Co2AgAu5 (P2)

This crystal was built from Co2AgCu5 (P2; itself made from Cu by substitution) by replacing Cu by Au.

How was it computed?
We optimised the atoms and lattice with plane-wave PBEsol in VASP, keeping the symmetry. We then ran MVS (VASP) on the result. For comparison we relaxed it with the machine-learned potential PET-OMat-S.

Computing times, on virtual CPUs of a shared Intel Xeon server
Method | k-points | One run
PBEsol (VASP) | 9×7×8 | not given
MVS (VASP) | 9×7×8 | not given
r2SCAN (VASP) | 9×7×8 | not given
PET-OMat-S | n/a | under 1 s on 1 CPU
PBEsol+DMFT (w2dynamics) | 8×8×6 | 37 min on 8 CPUs
One run is the wall time to compute the 8-atom cell from scratch, at fixed geometry with those k-points, plus any analysis of its bands, orbitals and charges, which differs between methods. DMFT's k-points and times are for primitive cells, which can have fewer atoms, and one run covers its bands and all the iterations of its loop.

MVS is the meta-GGA “made very simple”, a forerunner of SCAN. The spins were started parallel, and another order may lie lower.

Where are the atoms?
{"space_group": "P2 (No. 3)", "abc_angstrom": [4.775, 5.716, 4.793], "angles": [90, 108.56, 90], "sites": [["Co", "1d", 0.5, 0.0254, 0.5], ["Co", "1b", 0, 0.2305, 0.5], ["Au", "1a", 0, 0.0046, 0], ["Au", "1a", 0, 0.4931, 0], ["Au", "1b", 0, 0.7614, 0.5], ["Au", "1c", 0.5, 0.2394, 0], ["Au", "1d", 0.5, 0.4924, 0.5], ["Ag", "1c", 0.5, 0.753, 0]]}

What does the calculation predict?
Property | Method and value
Formation energy (eV/atom) | PBEsol gives 0.177, PET-OMat-S gives 0.160
Spin moment per atom (μB) | PBEsol gives 0.43, MVS gives 0.49
Volume per atom (Å³) | PBEsol gives 15.50, PET-OMat-S gives 16.40
Bulk modulus (GPa) | PET-OMat-S gives 128

It has no band gap in PBEsol, and the states at the Fermi level are mainly Co d. The force field EAM disagrees on the bulk modulus, giving 174 GPa. Dynamical mean-field theory (PBEsol+DMFT in w2dynamics; U = 7.3 eV and J = 0.88 eV on Co d) describes the paramagnet at 600 K. Such results depend on U and J. The paramagnet is a bad metal, in which d electrons of Co scatter too strongly to form quasiparticles, so it has no mass enhancement. It has unscreened d moments of up to 1.7 μB.

What is known of its stability?
At 0 K, PET-OMat-S finds no imaginary vibration in a supercell of 64 atoms. In PBEsol it is unstable against its elements.